Mn7Os (I4/mmm)

This crystal was modelled from V7Ru (I4/mmm) by replacing V by Mn, then replacing Ru by Os.

How was it computed?
We optimised the atoms and lattice with plane-wave PBEsol in VASP, keeping the symmetry. We then ran r2SCAN (VASP) on the result. For comparison we relaxed it with the machine-learned potential SevenNet-0.

Computing times, on virtual CPUs of a shared AMD EPYC server
Method | k-points | One run
PBEsol (VASP) | 11×11×11 | not given
r2SCAN (VASP) | 11×11×11 | not given
MS-B86bl (VASP) | 11×11×11 | not given
SevenNet-0 | n/a | under 1 s on 1 CPU
PBEsol+DMFT (w2dynamics) | 12×12×12 | 11 min on 16 CPUs
One run is the wall time to compute the 8-atom cell from scratch, at fixed geometry with those k-points, plus any analysis of its bands, orbitals and charges, which differs between methods. DMFT's k-points and times are for primitive cells, which can have fewer atoms, and one run covers its bands and all the iterations of its loop.

The formation energy's elemental references include antiferromagnetic fcc Mn. Bulk Mn7Os was computed with one antiparallel order, which can lower its symmetry. At its relaxed geometry under PBEsol, the parallel order ends about 30 meV per magnetic atom higher, and no other order was tried.

What does the calculation predict?
Property | PBEsol | SevenNet-0 | r2SCAN
Formation energy (eV/atom) | −0.003 | −0.002 | n/a
Spin moment per atom (μB) | 0.12 | n/a | 0.21
Volume per atom (Å³) | 11.14 | 11.23 | n/a
Bulk modulus (GPa) | n/a | 236 | n/a

It has no band gap in PBEsol, and the states at the Fermi level are mainly Mn d. Dynamical mean-field theory (PBEsol+DMFT in w2dynamics; U = 6 eV and J = 0.76 eV on Mn d) describes the paramagnet at 600 K. Such results depend on U and J. The paramagnet is a Fermi liquid. It has a mass enhancement of 1.9 and unscreened d moments of up to 0.9 μB.

What is known of its stability?
At 0 K, SevenNet-0 finds a vibration that is very soft or unstable.

Where are the atoms?
The crystal is tetragonal (I4/mmm). Its primitive cell in JSON:
{"lattice_angstrom": [[0.0, -3.572, 0.0], [-3.572, 0.0, 0.0], [1.786, -1.786, -6.9845]], "species": ["Mn", "Mn", "Mn", "Mn", "Mn", "Mn", "Mn", "Os"], "fractional": [[0.0, 0.0, 0.0], [0.2483, 0.7517, 0.5033], [0.7517, 0.2483, 0.4967], [0.6301, 0.8699, 0.7398], [0.3699, 0.1301, 0.2602], [0.1301, 0.3699, 0.7398], [0.8699, 0.6301, 0.2602], [0.5, 0.5, 0.0]]}